Relaxed structures: Ti2AlSn

One point defect at a time was put into Ti2AlSn: Al vacancy; Al-on-Sn antisite; Xe interstitial. The perfect cell has 32 atoms. Its lattice was held, and the atoms relaxed.

Ti2AlSn (P4/mmm), relaxed in r2SCAN:
{"group": "P4/mmm", "cell": {"a": 4.091, "c": 4.168}, "sites": [["Al", "1a", 0, 0, 0], ["Sn", "1c", 0.5, 0.5, 0], ["Ti", "2e", 0, 0.5, 0.5]]}

Ti2AlSn (P4/mmm), relaxed in PBEsol:
{"group": "P4/mmm", "cell": {"a": 4.066, "c": 4.131}, "sites": [["Al", "1a", 0, 0, 0], ["Sn", "1c", 0.5, 0.5, 0], ["Ti", "2e", 0, 0.5, 0.5]]}

Ti2AlSn (P4/mmm), relaxed in r2SCAN+rVV10:
{"group": "P4/mmm", "cell": {"a": 4.08, "c": 4.158}, "sites": [["Al", "1a", 0, 0, 0], ["Sn", "1c", 0.5, 0.5, 0], ["Ti", "2e", 0, 0.5, 0.5]]}

A neutral Al vacancy in Ti2AlSn (P4/mmm), 32-atom cell, relaxed in r2SCAN:
{"group": "I4/mmm", "cell": {"a": 11.57, "c": 8.336}, "sites": [["Al", "2b", 0, 0, 0.5], ["Al", "4c", 0, 0.5, 0], ["Al", "8h", 0.2495, 0.2495, 0], ["Sn", "8i", 0, 0.2443, 0], ["Sn", "8j", 0, 0.2501, 0.5], ["Ti", "16k", 0.1248, 0.3752, 0.25], ["Ti", "16m", 0.1263, 0.1263, 0.2498]]}

A neutral Al vacancy in Ti2AlSn (P4/mmm), 32-atom cell, relaxed in PBEsol:
{"group": "I4/mmm", "cell": {"a": 11.5, "c": 8.262}, "sites": [["Al", "2b", 0, 0, 0.5], ["Al", "4c", 0, 0.5, 0], ["Al", "8h", 0.2495, 0.2495, 0], ["Sn", "8i", 0, 0.2435, 0], ["Sn", "8j", 0, 0.2502, 0.5], ["Ti", "16k", 0.1248, 0.3752, 0.25], ["Ti", "16m", 0.126, 0.126, 0.2504]]}

A neutral Al vacancy in Ti2AlSn (P4/mmm), 32-atom cell, relaxed in r2SCAN+rVV10:
{"group": "I4/mmm", "cell": {"a": 11.539, "c": 8.315}, "sites": [["Al", "2b", 0, 0, 0.5], ["Al", "4c", 0, 0.5, 0], ["Al", "8h", 0.2496, 0.2496, 0], ["Sn", "8i", 0, 0.2442, 0], ["Sn", "8j", 0, 0.25, 0.5], ["Ti", "16k", 0.1248, 0.3752, 0.25], ["Ti", "16m", 0.1261, 0.1261, 0.2496]]}

A neutral Al-on-Sn antisite in Ti2AlSn (P4/mmm), 32-atom cell, relaxed in r2SCAN:
{"group": "I4/mmm", "cell": {"a": 11.57, "c": 8.336}, "sites": [["Al", "2a", 0, 0, 0], ["Al", "8i", 0, 0.2443, 0], ["Al", "8j", 0, 0.2492, 0.5], ["Sn", "2b", 0, 0, 0.5], ["Sn", "4c", 0, 0.5, 0], ["Sn", "8h", 0.2486, 0.2486, 0.5], ["Ti", "16k", 0.1251, 0.3749, 0.25], ["Ti", "16m", 0.1235, 0.1235, 0.2447]]}

A neutral Al-on-Sn antisite in Ti2AlSn (P4/mmm), 32-atom cell, relaxed in PBEsol:
{"group": "I4/mmm", "cell": {"a": 11.5, "c": 8.262}, "sites": [["Al", "2a", 0, 0, 0], ["Al", "8i", 0, 0.2445, 0], ["Al", "8j", 0, 0.2493, 0.5], ["Sn", "2b", 0, 0, 0.5], ["Sn", "4c", 0, 0.5, 0], ["Sn", "8h", 0.2486, 0.2486, 0.5], ["Ti", "16k", 0.1251, 0.3749, 0.25], ["Ti", "16m", 0.1235, 0.1235, 0.245]]}

A neutral Al-on-Sn antisite in Ti2AlSn (P4/mmm), 32-atom cell, relaxed in r2SCAN+rVV10:
{"group": "I4/mmm", "cell": {"a": 11.539, "c": 8.315}, "sites": [["Al", "2a", 0, 0, 0], ["Al", "8i", 0, 0.2443, 0], ["Al", "8j", 0, 0.2492, 0.5], ["Sn", "2b", 0, 0, 0.5], ["Sn", "4c", 0, 0.5, 0], ["Sn", "8h", 0.2487, 0.2487, 0.5], ["Ti", "16k", 0.1251, 0.3749, 0.25], ["Ti", "16m", 0.1236, 0.1236, 0.2449]]}

A neutral Xe interstitial in Ti2AlSn (P4/mmm), 32-atom cell, relaxed in r2SCAN:
{"group": "I4mm", "cell": {"a": 11.57, "c": 8.336}, "sites": [["Al", "2a", 0, 0, 0.6507], ["Al", "2a", 0, 0, 0.9627], ["Al", "4b", 0, 0.5, 0.4907], ["Al", "8c", 0.2437, 0.2437, 0.487], ["Sn", "8d", 0, 0.2528, 0.4985], ["Sn", "8d", 0, 0.2545, 0.986], ["Ti", "8c", 0.1436, 0.1436, 0.7516], ["Ti", "8c", 0.1439, 0.1439, 0.2178], ["Ti", "16e", 0.1171, 0.3797, 0.2405], ["Xe", "2a", 0, 0, 0.3418]]}

A neutral Xe interstitial in Ti2AlSn (P4/mmm), 32-atom cell, relaxed in PBEsol:
{"group": "I4mm", "cell": {"a": 11.5, "c": 8.262}, "sites": [["Al", "2a", 0, 0, 0.6588], ["Al", "2a", 0, 0, 0.9719], ["Al", "4b", 0, 0.5, 0.4981], ["Al", "8c", 0.2439, 0.2439, 0.4946], ["Sn", "8d", 0, 0.2517, 0.5057], ["Sn", "8d", 0, 0.2542, 0.9936], ["Ti", "8c", 0.1441, 0.1441, 0.2262], ["Ti", "8c", 0.1441, 0.1441, 0.7589], ["Ti", "16e", 0.1171, 0.3799, 0.2479], ["Xe", "2a", 0, 0, 0.3487]]}

A neutral Xe interstitial in Ti2AlSn (P4/mmm), 32-atom cell, relaxed in r2SCAN+rVV10:
{"group": "I4mm", "cell": {"a": 11.539, "c": 8.315}, "sites": [["Al", "2a", 0, 0, 0.529], ["Al", "2a", 0, 0, 0.8419], ["Al", "4b", 0, 0.5, 0.0017], ["Al", "8c", 0.2436, 0.2436, 0.0054], ["Sn", "8d", 0, 0.2526, 0.994], ["Sn", "8d", 0, 0.2545, 0.5064], ["Ti", "8c", 0.1435, 0.1435, 0.7406], ["Ti", "8c", 0.1437, 0.1437, 0.2748], ["Ti", "16e", 0.1172, 0.3796, 0.2519], ["Xe", "2a", 0, 0, 0.1502]]}
